Cubic Sn2ScIn from first principles

Sn2ScIn was derived from Pd2AuIn (Fm-3m) by replacing Pd by Sn, then replacing Au by Sc.

Structure relaxed by PBE in the program VASP. Relaxed separately: the machine-learned potential PET-OMAD-S.

Computing times, on virtual CPUs of a shared server
Method | k-points | One run
PBE (VASP) | 8×8×8 | 56 s on 1 CPU
PET-OMAD-S | n/a | under 1 s on 1 CPU
One run is the wall time to compute the 4-atom cell from scratch, at fixed geometry with those k-points, plus any analysis of its bands, orbitals and charges, which differs between methods.

A machine-learned potential finds that this structure, once disturbed, distorts and gains at least 223 meV per atom. The density of states is a broadened average over interpolated bands, and can be 20% or more from the value at the Fermi level itself. The Fermi velocity is from interpolated bands, which at times puts it 10 to 20% too low.

Property | Method and value
Formation energy (eV/atom) | PBE gives −0.067, PET-OMAD-S gives −0.109
Volume per atom (Å³) | PBE gives 25.87, PET-OMAD-S gives 24.60
Density of states at E_F (states/eV per atom) | PBE gives 1.08
Highest phonon at Γ (cm⁻¹) | PBE gives 100, PET-OMAD-S gives 102
Mean Fermi velocity (10⁵ m/s) | PBE gives 5.1

It has no band gap in PBE, and the states at the Fermi level are mainly Sc d and Sn p.

At 0 K, PBE finds no imaginary vibration at the zone centre, though PET-OMAD-S finds it unstable against strain.

The crystal is cubic (Fm-3m). Its primitive cell in JSON:
{"lattice_angstrom": [[0.0, 3.7261, 3.7261], [3.7261, 0.0, 3.7261], [3.7261, 3.7261, 0.0]], "species": ["Sn", "Sn", "In", "Sc"], "fractional": [[0.25, 0.25, 0.25], [0.75, 0.75, 0.75], [0.0, 0.0, 0.0], [0.5, 0.5, 0.5]]}